W6Mn6B (Fd-3m)

The starting structure is that of Mo6Co6C (Fd-3m), with Co replaced by Mn, C replaced by B, and Mo replaced by W.

Method
VASP relaxed the atoms and the lattice in PBE, with PBE PAW potentials (B, Mn_pv, W_sv), a 520 eV cutoff, Gaussian smearing of 0.1 eV and 4×4×4 k-points along the computed cell's own vectors. The spins are collinear and spin–orbit coupling is left out, so no moment has an orbital part. An atom's moment is the part within a sphere round it, so the atoms' moments needn't add up to the cell's. In a test, such moments on V to Ni lay typically 0.2 to 0.4 μB from measured ordered moments. In a test, a search of spin orders like the one below ended with antiparallel spins for three in four known antiferromagnets, and with parallel ones for seven in eight ferromagnets.

Computing times, on virtual CPUs of a shared Intel Xeon server
Method | k-points | Work | Runs | Total CPU time
PBE (VASP) | 4×4×4 | 1 cell of 26 atoms, relaxed | 4 | 4.3 h
A total includes any relaxation, mostly from another method's geometry, and further runs for band edges, spin states, other properties or references, whose cells and meshes can differ.

The PBE formation energy is against the pure elements, each relaxed by the same method, and has no fitted corrections. In a test on known compounds, such values lay typically 0.05 eV per atom from measured enthalpies, and over 0.18 in one case of ten. It doesn't show whether the crystal is stable against other compounds.

Structure
The crystal is cubic (Fd-3m). Its 26-atom cell in POSCAR format:
W6Mn6B
1.0
0 5.516 5.516
5.516 0 5.516
5.516 5.516 0
B Mn W
2 12 12
Direct
0.75 0.75 0.75
0.5 0.5 0.5
0.9211 0.9211 0.2366
0.9211 0.2366 0.9211
0.2366 0.9211 0.9211
0.9211 0.9211 0.9211
0.3289 0.3289 0.0134
0.3289 0.0134 0.3289
0.0134 0.3289 0.3289
0.3289 0.3289 0.3289
0.125 0.125 0.625
0.125 0.625 0.125
0.625 0.125 0.125
0.125 0.125 0.125
0.5512 0.5512 0.9488
0.9488 0.5512 0.9488
0.5512 0.9488 0.9488
0.9488 0.9488 0.5512
0.5512 0.9488 0.5512
0.9488 0.5512 0.5512
0.6988 0.6988 0.3012
0.3012 0.6988 0.3012
0.6988 0.3012 0.3012
0.3012 0.3012 0.6988
0.6988 0.3012 0.6988
0.3012 0.6988 0.6988

Spin moments in μB, in the same order of atoms:
PBE: 0.01 0.01 0.53 0.53 0.53 0.53 0.53 0.53 0.53 0.53 0.29 0.29 0.29 0.29 −0.04 −0.04 −0.04 −0.04 −0.04 −0.04 −0.04 −0.04 −0.04 −0.04 −0.04 −0.04

Results
Property | Method and value
Net spin moment of the 26-atom cell | PBE gives 4.82 μB
Formation energy | PBE gives −0.075 eV/atom
Volume | PBE gives 12.91 Å³ per atom

In PBE the state given has parallel spins, and no gap or one of under 0.1 eV. Its spins started with sizes of 4 μB on Mn. The crystal was first relaxed from a start with parallel spins, and two other patterns of signs were then tried at that geometry. The first state is the one given. The nearest other had no atom with a moment of 0.1 μB or more, with a net moment of 0.00 μB for this cell, and lay 5 meV per atom of Mn above it. So small a difference leaves the true order open. The relaxation kept the symmetry of the atoms and their starting spins. Any distortions of under 0.02 Å were then averaged out.